Computed properties of KRb2Ag3BiSb (R3m)

KRb2Ag3BiSb was built from CsRb2Ag3Bi2 (R-3m) by replacing 50% of the Bi by Sb in an ordered pattern, then replacing Cs by K.

We optimised the atoms and lattice with plane-wave PBEsol in VASP, keeping the symmetry. For comparison we relaxed it with the hybrid HSE06 (VASP), the machine-learned potential PET-OMat-S and r2SCAN (VASP).

Computing times, on virtual CPUs of a shared Intel Xeon server
Method | k-points | One run
PBEsol (VASP) | 5×5×5 | 2.5 min on 1 CPU
r2SCAN (VASP) | 5×5×5 | 3.2 min on 2 CPUs
HLE17 (VASP) | 5×5×5 | 6.4 min on 1 CPU
DD-RSH-CAM (VASP) | 3×3×3 | 2.9 min on 12 CPUs
HSE06 (VASP) | 3×3×3 | 4.8 min on 16 CPUs
PET-OMat-S | n/a | under 1 s on 1 CPU
One run is the wall time to compute the 8-atom cell from scratch, at fixed geometry with those k-points, plus any analysis of its bands, orbitals and charges, which differs between methods. One run of DD-RSH-CAM (VASP) leaves out the run for its permittivity. Semilocal runs correct the energies, forces and stresses of HSE06 (VASP) for a coarse k-mesh, and a single run's time leaves them out.

Spin-orbit coupling is left out of the properties listed below, though the crystal holds Bi and Sb. The HSE06 k-mesh is coarse, which can put its gap about 0.05 eV off.

Property | Method and value
Band gap (eV) | PBEsol gives 1.15, HSE06 gives 1.75, r2SCAN gives 1.47
Formation energy (eV/atom) | PBEsol gives −0.250, HSE06 gives −0.349, PET-OMat-S gives −0.278, r2SCAN gives −0.361
Volume per atom (Å³) | PBEsol gives 32.49, HSE06 gives 35.02, PET-OMat-S gives 35.38, r2SCAN gives 33.94
Mean static permittivity | PBEsol gives 15.6
Bulk modulus (GPa) | PBEsol gives 19, PET-OMat-S gives 15, r2SCAN gives 19
Harmonic-mean electron mass (m_e) | PBEsol gives 0.294, r2SCAN gives 0.329
Harmonic-mean hole mass (m_e) | PBEsol gives 0.70, HSE06 gives 0.72, r2SCAN gives 0.75

In PBEsol the gap is indirect; the valence edge is mainly Bi p and Sb p.

At 0 K, PBEsol finds no imaginary vibration at the zone centre.

data_KRb2Ag3BiSb
_symmetry_space_group_name_H-M 'R3m'
_symmetry_Int_Tables_number 160
_cell_length_a 6.287
_cell_length_b 6.287
_cell_length_c 22.779
_cell_angle_alpha 90
_cell_angle_beta 90
_cell_angle_gamma 120
loop_
_atom_site_label
_atom_site_fract_x
_atom_site_fract_y
_atom_site_fract_z
Rb1 0 0 0.4144
Rb2 0 0 0.5845
Ag1 0.3337 0.1668 0.1685
K1 0 0 0.9967
Sb1 0 0 0.256
Bi1 0 0 0.7429